Relaxed structures: BeZnCdTe3

In BeZnCdTe3, every Cd atom was replaced by Hg or Pb. Each began in the structure of BeZnCdTe3, and the atoms and the lattice relaxed within its symmetry.

BeZnCdTe3 (Cc), relaxed in HSE06:
{"group": "Cc", "cell": {"a": 7.438, "b": 13.037, "c": 7.385, "beta": 108.16}, "sites": [["Be", "4a", 0.0027, 0.0792, 0.0025], ["Cd", "4a", 0.0039, 0.4133, 0.0027], ["Te", "4a", 0.3466, 0.0928, 0.1037], ["Te", "4a", 0.3738, 0.2706, 0.6206], ["Te", "4a", 0.4025, 0.4274, 0.1476], ["Zn", "4a", 0.4996, 0.2576, 0.9988]]}

BeZnHgTe3 (Cc), relaxed in PBEsol (doubtful: two programs disagree under PBEsol):
{"group": "Cc", "cell": {"a": 7.361, "b": 12.902, "c": 7.336, "beta": 108.38}, "sites": [["Be", "4a", 0.0014, 0.0792, 0.0022], ["Hg", "4a", 0.0049, 0.4125, 0.0026], ["Te", "4a", 0.3469, 0.0934, 0.1024], ["Te", "4a", 0.3726, 0.271, 0.6221], ["Te", "4a", 0.4041, 0.4267, 0.1482], ["Zn", "4a", 0.4992, 0.2575, 0.9983]]}

BeZnHgTe3 (Cc), relaxed in r2SCAN (doubtful: two programs disagree under PBEsol):
{"group": "Cc", "cell": {"a": 7.429, "b": 13.025, "c": 7.396, "beta": 108.27}, "sites": [["Be", "4a", 0.002, 0.0796, 0.0026], ["Hg", "4a", 0.0056, 0.4127, 0.0032], ["Te", "4a", 0.3471, 0.0936, 0.1027], ["Te", "4a", 0.3717, 0.2707, 0.6219], ["Te", "4a", 0.4041, 0.4264, 0.1476], ["Zn", "4a", 0.4987, 0.2573, 0.9978]]}

BeZnPbTe3 (Cc), relaxed in PBEsol:
{"group": "Cc", "cell": {"a": 7.527, "b": 14.162, "c": 6.922, "beta": 108.98}, "sites": [["Be", "4a", 0.0147, 0.0785, 0.9955], ["Pb", "4a", 0.0096, 0.4087, 0.0756], ["Te", "4a", 0.3404, 0.2916, 0.584], ["Te", "4a", 0.3488, 0.1123, 0.1137], ["Te", "4a", 0.4338, 0.4294, 0.1288], ["Zn", "4a", 0.4817, 0.2637, 0.9783]]}

BeZnPbTe3 (Cc), relaxed in r2SCAN:
{"group": "Cc", "cell": {"a": 7.632, "b": 14.241, "c": 7.057, "beta": 108.79}, "sites": [["Be", "4a", 0.0133, 0.0791, 0.9951], ["Pb", "4a", 0.0067, 0.409, 0.0636], ["Te", "4a", 0.3435, 0.2908, 0.5929], ["Te", "4a", 0.346, 0.1132, 0.1108], ["Te", "4a", 0.4332, 0.4293, 0.1313], ["Zn", "4a", 0.4864, 0.2641, 0.9823]]}

BeZnPbTe3 (Cc), held on the lattice of BeZnCdTe3, relaxed in HSE06:
{"group": "Cc", "cell": {"a": 7.438, "b": 13.037, "c": 7.385, "beta": 108.16}, "sites": [["Be", "4a", 0.0118, 0.0803, 0.9963], ["Pb", "4a", 0.0131, 0.4136, 0.0423], ["Te", "4a", 0.3372, 0.2896, 0.5991], ["Te", "4a", 0.3384, 0.118, 0.1184], ["Te", "4a", 0.4499, 0.4302, 0.1526], ["Zn", "4a", 0.4787, 0.2659, 0.9673]]}

BeZnPbTe3 (Cc), held on the lattice of BeZnCdTe3, relaxed in PBEsol:
{"group": "Cc", "cell": {"a": 7.364, "b": 12.903, "c": 7.319, "beta": 108.23}, "sites": [["Be", "4a", 0.0131, 0.0815, 0.9956], ["Pb", "4a", 0.0173, 0.4152, 0.0508], ["Te", "4a", 0.331, 0.2892, 0.5924], ["Te", "4a", 0.3406, 0.1207, 0.1244], ["Te", "4a", 0.4554, 0.4301, 0.1527], ["Zn", "4a", 0.4716, 0.2664, 0.9599]]}

BeZnPbTe3 (Cc), held on the lattice of BeZnCdTe3, relaxed in r2SCAN:
{"group": "Cc", "cell": {"a": 7.435, "b": 13.032, "c": 7.384, "beta": 108.15}, "sites": [["Be", "4a", 0.0118, 0.0811, 0.9958], ["Pb", "4a", 0.0134, 0.4142, 0.0434], ["Te", "4a", 0.3359, 0.2892, 0.6], ["Te", "4a", 0.339, 0.1193, 0.1188], ["Te", "4a", 0.4504, 0.4298, 0.1511], ["Zn", "4a", 0.4787, 0.2659, 0.9669]]}
